Relaxed structures: YCd

In YCd, every Cd atom was replaced by Zn, Ag or Hg. Each began in the structure of YCd, and the atoms and the lattice relaxed within its symmetry.

YCd (Pm-3m), relaxed in BLYP (SIESTA):
{"group": "Pm-3m", "cell": {"a": 3.781}, "sites": [["Cd", "1a", 0, 0, 0], ["Y", "1b", 0.5, 0.5, 0.5]]}

YZn (Pm-3m), relaxed in BLYP (SIESTA):
{"group": "Pm-3m", "cell": {"a": 3.615}, "sites": [["Y", "1b", 0.5, 0.5, 0.5], ["Zn", "1a", 0, 0, 0]]}

YAg (Pm-3m), relaxed in BLYP (SIESTA):
{"group": "Pm-3m", "cell": {"a": 3.675}, "sites": [["Ag", "1a", 0, 0, 0], ["Y", "1b", 0.5, 0.5, 0.5]]}

YHg (Pm-3m), relaxed in BLYP (SIESTA):
{"group": "Pm-3m", "cell": {"a": 3.753}, "sites": [["Hg", "1a", 0, 0, 0], ["Y", "1b", 0.5, 0.5, 0.5]]}

YZn (Pm-3m), held on the lattice of YCd, relaxed in PBEsol (VASP):
{"group": "Pm-3m", "cell": {"a": 3.689}, "sites": [["Y", "1b", 0.5, 0.5, 0.5], ["Zn", "1a", 0, 0, 0]]}

YZn (Pm-3m), held on the lattice of YCd, relaxed in LDA (Quantum ESPRESSO):
{"group": "Pm-3m", "cell": {"a": 3.637}, "sites": [["Y", "1b", 0.5, 0.5, 0.5], ["Zn", "1a", 0, 0, 0]]}

YZn (Pm-3m), held on the lattice of YCd, relaxed in BLYP (SIESTA):
{"group": "Pm-3m", "cell": {"a": 3.781}, "sites": [["Y", "1b", 0.5, 0.5, 0.5], ["Zn", "1a", 0, 0, 0]]}
